Relaxed structures: Cs3CuO

In Cs3CuO, one O atom in 6 was replaced by N, F or Cl. All runs used one cell of 30 atoms, in which the atoms and the lattice relaxed.

Cs3CuO (P63/mmc), relaxed in PBEsol (Quantum ESPRESSO):
{"group": "P6_3/mmc", "cell": {"a": 7.764, "c": 6.975}, "sites": [["Cs", "6h", 0.1592, 0.3184, 0.25], ["Cu", "2d", "1/3", "2/3", 0.75], ["O", "2a", 0, 0, 0]]}

N substituting for O in Cs3CuO (P63/mmc), 1 in 6, spin-polarized, relaxed in PBEsol (Quantum ESPRESSO):
{"group": "R-3", "cell": {"a": 13.528, "c": 20.939}, "sites": [["Cs", "18f", 0.0001, 0.1634, 0.9132], ["Cs", "18f", 0.0011, 0.1589, 0.2501], ["Cs", "18f", 0.0013, 0.8423, 0.4168], ["Cu", "18f", 0.0006, 0.6654, 0.9141], ["N", "3a", 0, 0, 0], ["O", "3b", 0, 0, 0.5], ["O", "6c", 0, 0, 0.1653], ["O", "6c", 0, 0, 0.333]]}

F substituting for O in Cs3CuO (P63/mmc), 1 in 6, relaxed in PBEsol (Quantum ESPRESSO):
{"group": "R-3", "cell": {"a": 13.529, "c": 20.763}, "sites": [["Cs", "18f", 0.0001, 0.1642, 0.9113], ["Cs", "18f", 0.0003, 0.1593, 0.2518], ["Cs", "18f", 0.0012, 0.8417, 0.4172], ["Cu", "18f", 0.0025, 0.6728, 0.9152], ["F", "3a", 0, 0, 0], ["O", "3b", 0, 0, 0.5], ["O", "6c", 0, 0, 0.1637], ["O", "6c", 0, 0, 0.3331]]}

Cl substituting for O in Cs3CuO (P63/mmc), 1 in 6, spin-polarized, relaxed in PBEsol (Quantum ESPRESSO):
{"group": "R-3", "cell": {"a": 13.555, "c": 21.714}, "sites": [["Cl", "3a", 0, 0, 0], ["Cs", "18f", 0.0008, 0.8417, 0.7386], ["Cs", "18f", 0.0016, 0.8323, 0.1071], ["Cs", "18f", 0.0026, 0.843, 0.4205], ["Cu", "18f", 0.0003, 0.3325, 0.0885], ["O", "3b", 0, 0, 0.5], ["O", "6c", 0, 0, 0.1751], ["O", "6c", 0, 0, 0.3388]]}
